Relaxed structures: SrPtZn

In SrPtZn, one Zn atom in 8 was replaced by Ni, In or Hg. All runs used one cell of 24 atoms, in which the atoms and the lattice relaxed.

SrPtZn (P-6m2), relaxed in PBEsol (our DFT code):
{"group": "P-6m2", "cell": {"a": 4.322, "c": 4.257}, "sites": [["Pt", "1b", 0, 0, 0.5], ["Sr", "1e", "2/3", "1/3", 0], ["Zn", "1d", "1/3", "2/3", 0.5]]}

SrPtZn (P-6m2), relaxed in GAM (VASP):
{"group": "P-6m2", "cell": {"a": 4.521, "c": 4.325}, "sites": [["Pt", "1b", 0, 0, 0.5], ["Sr", "1e", "2/3", "1/3", 0], ["Zn", "1d", "1/3", "2/3", 0.5]]}

SrPtZn (P-6m2), relaxed in r2SCAN+rVV10 (our DFT code):
{"group": "P-6m2", "cell": {"a": 4.324, "c": 4.306}, "sites": [["Pt", "1b", 0, 0, 0.5], ["Sr", "1e", "2/3", "1/3", 0], ["Zn", "1d", "1/3", "2/3", 0.5]]}

SrPtZn (P-6m2), relaxed in HSE06 (our DFT code):
{"group": "P-6m2", "cell": {"a": 4.372, "c": 4.377}, "sites": [["Pt", "1b", 0, 0, 0.5], ["Sr", "1e", "2/3", "1/3", 0], ["Zn", "1d", "1/3", "2/3", 0.5]]}

Ni substituting for Zn in SrPtZn (P-6m2), 1 in 8, relaxed in r2SCAN (our DFT code):
{"group": "P-6m2", "cell": {"a": 8.641, "c": 8.686}, "sites": [["Ni", "1d", "1/3", "2/3", 0.5], ["Pt", "1e", "2/3", "1/3", 0], ["Pt", "1f", "2/3", "1/3", 0.5], ["Pt", "3j", 0.1664, 0.3328, 0], ["Pt", "3k", 0.1694, 0.3388, 0.5], ["Sr", "2g", 0, 0, 0.2524], ["Sr", "6n", 0.0068, 0.5034, 0.2546], ["Zn", "1c", "1/3", "2/3", 0], ["Zn", "3j", 0.3348, 0.1674, 0], ["Zn", "3k", 0.3297, 0.1648, 0.5]]}

Ni substituting for Zn in SrPtZn (P-6m2), 1 in 8, relaxed in PBEsol (our DFT code):
{"group": "P-6m2", "cell": {"a": 8.61, "c": 8.49}, "sites": [["Ni", "1f", "2/3", "1/3", 0.5], ["Pt", "1c", "1/3", "2/3", 0], ["Pt", "1d", "1/3", "2/3", 0.5], ["Pt", "3j", 0.3327, 0.1663, 0], ["Pt", "3k", 0.3386, 0.1693, 0.5], ["Sr", "2g", 0, 0, 0.2526], ["Sr", "6n", 0.5036, 0.0072, 0.2545], ["Zn", "1e", "2/3", "1/3", 0], ["Zn", "3j", 0.1674, 0.3348, 0], ["Zn", "3k", 0.165, 0.3299, 0.5]]}

Ni substituting for Zn in SrPtZn (P-6m2), 1 in 8, relaxed in GAM (VASP):
{"group": "P-6m2", "cell": {"a": 9.007, "c": 8.61}, "sites": [["Ni", "1b", 0, 0, 0.5], ["Pt", "1c", "1/3", "2/3", 0], ["Pt", "1d", "1/3", "2/3", 0.5], ["Pt", "3j", 0.3346, 0.1673, 0], ["Pt", "3k", 0.3323, 0.1661, 0.5], ["Sr", "2i", "2/3", "1/3", 0.2528], ["Sr", "6n", 0.1619, 0.3238, 0.2568], ["Zn", "1a", 0, 0, 0], ["Zn", "3j", 0.0032, 0.5016, 0], ["Zn", "3k", 0.5013, 0.0025, 0.5]]}

Ni substituting for Zn in SrPtZn (P-6m2), 1 in 8, relaxed in r2SCAN+rVV10 (our DFT code):
{"group": "P-6m2", "cell": {"a": 8.614, "c": 8.585}, "sites": [["Ni", "1b", 0, 0, 0.5], ["Pt", "1c", "1/3", "2/3", 0], ["Pt", "1d", "1/3", "2/3", 0.5], ["Pt", "3j", 0.3339, 0.167, 0], ["Pt", "3k", 0.328, 0.164, 0.5], ["Sr", "2i", "2/3", "1/3", 0.2524], ["Sr", "6n", 0.1633, 0.3267, 0.2544], ["Zn", "1a", 0, 0, 0], ["Zn", "3j", 0.0014, 0.5007, 0], ["Zn", "3k", 0.5018, 0.0035, 0.5]]}

Ni substituting for Zn in SrPtZn (P-6m2), 1 in 8, relaxed in HSE06 (our DFT code):
{"group": "P-6m2", "cell": {"a": 8.731, "c": 8.639}, "sites": [["Ni", "1a", 0, 0, 0], ["Pt", "1c", "1/3", "2/3", 0], ["Pt", "1d", "1/3", "2/3", 0.5], ["Pt", "3j", 0.3298, 0.1649, 0], ["Pt", "3k", 0.334, 0.167, 0.5], ["Sr", "2i", "2/3", "1/3", 0.246], ["Sr", "6n", 0.1621, 0.3242, 0.2434], ["Zn", "1b", 0, 0, 0.5], ["Zn", "3j", 0.5019, 0.0037, 0], ["Zn", "3k", 0.002, 0.501, 0.5]]}

In substituting for Zn in SrPtZn (P-6m2), 1 in 8, relaxed in r2SCAN (our DFT code):
{"group": "P-6m2", "cell": {"a": 8.754, "c": 8.715}, "sites": [["In", "1c", "1/3", "2/3", 0], ["Pt", "1e", "2/3", "1/3", 0], ["Pt", "1f", "2/3", "1/3", 0.5], ["Pt", "3j", 0.1594, 0.3189, 0], ["Pt", "3k", 0.1666, 0.3332, 0.5], ["Sr", "2g", 0, 0, 0.2517], ["Sr", "6n", 0.5025, 0.005, 0.254], ["Zn", "1d", "1/3", "2/3", 0.5], ["Zn", "3j", 0.3368, 0.1684, 0], ["Zn", "3k", 0.3326, 0.1663, 0.5]]}

In substituting for Zn in SrPtZn (P-6m2), 1 in 8, relaxed in PBEsol (our DFT code):
{"group": "P-6m2", "cell": {"a": 8.718, "c": 8.526}, "sites": [["In", "1d", "1/3", "2/3", 0.5], ["Pt", "1e", "2/3", "1/3", 0], ["Pt", "1f", "2/3", "1/3", 0.5], ["Pt", "3j", 0.1667, 0.3334, 0], ["Pt", "3k", 0.1595, 0.3191, 0.5], ["Sr", "2g", 0, 0, 0.2484], ["Sr", "6n", 0.5027, 0.0053, 0.246], ["Zn", "1c", "1/3", "2/3", 0], ["Zn", "3j", 0.3324, 0.1662, 0], ["Zn", "3k", 0.3369, 0.1684, 0.5]]}

In substituting for Zn in SrPtZn (P-6m2), 1 in 8, relaxed in GAM (VASP):
{"group": "P-6m2", "cell": {"a": 9.1, "c": 8.7}, "sites": [["In", "1b", 0, 0, 0.5], ["Pt", "1c", "1/3", "2/3", 0], ["Pt", "1d", "1/3", "2/3", 0.5], ["Pt", "3j", 0.3335, 0.1667, 0], ["Pt", "3k", 0.3456, 0.1728, 0.5], ["Sr", "2i", "2/3", "1/3", 0.2501], ["Sr", "6n", 0.1689, 0.3379, 0.2455], ["Zn", "1a", 0, 0, 0], ["Zn", "3j", 0.5009, 0.0017, 0], ["Zn", "3k", 0.003, 0.5015, 0.5]]}

In substituting for Zn in SrPtZn (P-6m2), 1 in 8, relaxed in r2SCAN+rVV10 (our DFT code):
{"group": "P-6m2", "cell": {"a": 8.727, "c": 8.613}, "sites": [["In", "1d", "1/3", "2/3", 0.5], ["Pt", "1e", "2/3", "1/3", 0], ["Pt", "1f", "2/3", "1/3", 0.5], ["Pt", "3j", 0.1666, 0.3332, 0], ["Pt", "3k", 0.1594, 0.3188, 0.5], ["Sr", "2g", 0, 0, 0.2481], ["Sr", "6n", 0.5025, 0.005, 0.2462], ["Zn", "1c", "1/3", "2/3", 0], ["Zn", "3j", 0.3326, 0.1663, 0], ["Zn", "3k", 0.3368, 0.1684, 0.5]]}

In substituting for Zn in SrPtZn (P-6m2), 1 in 8, relaxed in HSE06 (our DFT code):
{"group": "P-6m2", "cell": {"a": 8.822, "c": 8.744}, "sites": [["In", "1f", "2/3", "1/3", 0.5], ["Pt", "1c", "1/3", "2/3", 0], ["Pt", "1d", "1/3", "2/3", 0.5], ["Pt", "3j", 0.333, 0.1665, 0], ["Pt", "3k", 0.3208, 0.1604, 0.5], ["Sr", "2g", 0, 0, 0.2484], ["Sr", "6n", 0.0046, 0.5023, 0.2463], ["Zn", "1e", "2/3", "1/3", 0], ["Zn", "3j", 0.1665, 0.333, 0], ["Zn", "3k", 0.168, 0.336, 0.5]]}

Hg substituting for Zn in SrPtZn (P-6m2), 1 in 8, relaxed in r2SCAN (our DFT code):
{"group": "P-6m2", "cell": {"a": 8.773, "c": 8.629}, "sites": [["Hg", "1c", "1/3", "2/3", 0], ["Pt", "1e", "2/3", "1/3", 0], ["Pt", "1f", "2/3", "1/3", 0.5], ["Pt", "3j", 0.1554, 0.3108, 0], ["Pt", "3k", 0.1671, 0.3343, 0.5], ["Sr", "2g", 0, 0, 0.2505], ["Sr", "6n", 0.5009, 0.0018, 0.2524], ["Zn", "1d", "1/3", "2/3", 0.5], ["Zn", "3j", 0.3389, 0.1694, 0], ["Zn", "3k", 0.3325, 0.1663, 0.5]]}

Hg substituting for Zn in SrPtZn (P-6m2), 1 in 8, relaxed in PBEsol (our DFT code):
{"group": "P-6m2", "cell": {"a": 8.753, "c": 8.389}, "sites": [["Hg", "1d", "1/3", "2/3", 0.5], ["Pt", "1e", "2/3", "1/3", 0], ["Pt", "1f", "2/3", "1/3", 0.5], ["Pt", "3j", 0.1671, 0.3343, 0], ["Pt", "3k", 0.1561, 0.3121, 0.5], ["Sr", "2g", 0, 0, 0.2492], ["Sr", "6n", 0.5009, 0.0018, 0.2476], ["Zn", "1c", "1/3", "2/3", 0], ["Zn", "3j", 0.3326, 0.1663, 0], ["Zn", "3k", 0.3385, 0.1693, 0.5]]}

Hg substituting for Zn in SrPtZn (P-6m2), 1 in 8, relaxed in GAM (VASP):
{"group": "P-6m2", "cell": {"a": 9.188, "c": 8.458}, "sites": [["Hg", "1a", 0, 0, 0], ["Pt", "1c", "1/3", "2/3", 0], ["Pt", "1d", "1/3", "2/3", 0.5], ["Pt", "3j", 0.356, 0.178, 0], ["Pt", "3k", 0.3313, 0.1657, 0.5], ["Sr", "2i", "2/3", "1/3", 0.2494], ["Sr", "6n", 0.168, 0.336, 0.2536], ["Zn", "1b", 0, 0, 0.5], ["Zn", "3j", 0.0042, 0.5021, 0], ["Zn", "3k", 0.501, 0.002, 0.5]]}

Hg substituting for Zn in SrPtZn (P-6m2), 1 in 8, relaxed in r2SCAN+rVV10 (our DFT code):
{"group": "P-6m2", "cell": {"a": 8.753, "c": 8.502}, "sites": [["Hg", "1e", "2/3", "1/3", 0], ["Pt", "1c", "1/3", "2/3", 0], ["Pt", "1d", "1/3", "2/3", 0.5], ["Pt", "3j", 0.3111, 0.1556, 0], ["Pt", "3k", 0.3343, 0.1671, 0.5], ["Sr", "2g", 0, 0, 0.2509], ["Sr", "6n", 0.0017, 0.5008, 0.2522], ["Zn", "1f", "2/3", "1/3", 0.5], ["Zn", "3j", 0.1694, 0.3387, 0], ["Zn", "3k", 0.1663, 0.3326, 0.5]]}

Hg substituting for Zn in SrPtZn (P-6m2), 1 in 8, relaxed in HSE06 (our DFT code):
{"group": "P-6m2", "cell": {"a": 8.853, "c": 8.628}, "sites": [["Hg", "1c", "1/3", "2/3", 0], ["Pt", "1e", "2/3", "1/3", 0], ["Pt", "1f", "2/3", "1/3", 0.5], ["Pt", "3j", 0.1563, 0.3125, 0], ["Pt", "3k", 0.1671, 0.3343, 0.5], ["Sr", "2g", 0, 0, 0.25], ["Sr", "6n", 0.5008, 0.0017, 0.2525], ["Zn", "1d", "1/3", "2/3", 0.5], ["Zn", "3j", 0.3382, 0.1691, 0], ["Zn", "3k", 0.3325, 0.1662, 0.5]]}
